Relaxed structures: Pb2ZnS2Te

Hydrostatic pressure was applied to Pb2ZnS2Te. The atoms and the lattice relaxed at each pressure.

Pb2ZnS2Te (I4mm), at 1.5 GPa, relaxed in PBE (VASP):
{"group": "I4mm", "cell": {"a": 4.03, "c": 20.717}, "sites": [["Pb", "2a", 0, 0, 0.0367], ["Pb", "2a", 0, 0, 0.3187], ["S", "2a", 0, 0, 0.1747], ["S", "2a", 0, 0, 0.8033], ["Te", "2a", 0, 0, 0.4738], ["Zn", "2a", 0, 0, 0.6928]]}

Pb2ZnS2Te (I4mm), at 3 GPa, relaxed in PBE (VASP):
{"group": "I4mm", "cell": {"a": 3.988, "c": 20.496}, "sites": [["Pb", "2a", 0, 0, 0.0371], ["Pb", "2a", 0, 0, 0.3192], ["S", "2a", 0, 0, 0.1748], ["S", "2a", 0, 0, 0.8037], ["Te", "2a", 0, 0, 0.4733], ["Zn", "2a", 0, 0, 0.692]]}

Pb2ZnS2Te (I4mm), at 4.5 GPa, relaxed in PBE (VASP):
{"group": "I4mm", "cell": {"a": 3.952, "c": 20.298}, "sites": [["Pb", "2a", 0, 0, 0.0375], ["Pb", "2a", 0, 0, 0.3196], ["S", "2a", 0, 0, 0.175], ["S", "2a", 0, 0, 0.8039], ["Te", "2a", 0, 0, 0.473], ["Zn", "2a", 0, 0, 0.6911]]}

Pb2ZnS2Te (I4mm), at 6 GPa, relaxed in PBE (VASP):
{"group": "I4mm", "cell": {"a": 3.919, "c": 20.117}, "sites": [["Pb", "2a", 0, 0, 0.038], ["Pb", "2a", 0, 0, 0.3199], ["S", "2a", 0, 0, 0.1753], ["S", "2a", 0, 0, 0.804], ["Te", "2a", 0, 0, 0.4727], ["Zn", "2a", 0, 0, 0.6901]]}
